Crystal record: Y3ScPt4Bi4 (P-43m)

Y3ScPt4Bi4 was built from YNiBi (F-43m) by replacing Ni by Pt, then replacing 25% of the Y by Sc in an ordered pattern.

How was it computed?
The geometry is from PBEsol (our DFT code, 420 eV cutoff) under symmetry constraints. Values from the machine-learned potential PET-OMat-S, r2SCAN (our DFT code) and LDA (VASP) follow a separate relaxation.

Computing times, on virtual CPUs of a shared Intel Xeon (Granite Rapids) server
Method | k-points | One run
PBEsol (our DFT code) | 4×4×4 | 57 s on 1 CPU
LDA (VASP) | 4×4×4 | not given
r2SCAN (our DFT code) | 4×4×4 | 35 s on 1 CPU
PET-OMat-S | n/a | under 1 s on 1 CPU
One run is the wall time to compute the 12-atom cell from scratch, at fixed geometry with those k-points, plus any analysis of its bands, orbitals and charges, which differs between methods.

What does the calculation predict?
Property | Method and value
Formation energy (eV/atom) | PBEsol gives −1.026, PET-OMat-S gives −0.981, r2SCAN gives −1.145
Volume per atom (Å³) | PBEsol gives 23.97, PET-OMat-S gives 25.02, r2SCAN gives 24.53, LDA gives 23.47
Bulk modulus (GPa) | PBEsol gives 102, PET-OMat-S gives 90, r2SCAN gives 100
Shear modulus (GPa) | PBEsol gives 46, PET-OMat-S gives 42, r2SCAN gives 47
Debye temperature from elasticity (K) | PBEsol gives 236, PET-OMat-S gives 225, r2SCAN gives 237

It has no band gap in PBEsol.

What is known of its stability?
At 0 K, PBEsol finds no imaginary vibration at the zone centre. Its PBEsol energy of mixing from YPtBi and ScPtBi in the F-43m structure is +6 meV/atom.

Where are the atoms?
The crystal is cubic (P-43m). Its primitive cell in POSCAR format:
Y3ScPt4Bi4
1.0
0 0 6.6014
6.6014 0 0
0 6.6014 0
Pt Sc Y Bi
4 1 3 4
Direct
0.7439 0.7439 0.7439
0.7439 0.2561 0.2561
0.2561 0.7439 0.2561
0.2561 0.2561 0.7439
0.5 0.5 0.5
0.5 0 0
0 0.5 0
0 0 0.5
0 0 0
0 0.5 0.5
0.5 0 0.5
0.5 0.5 0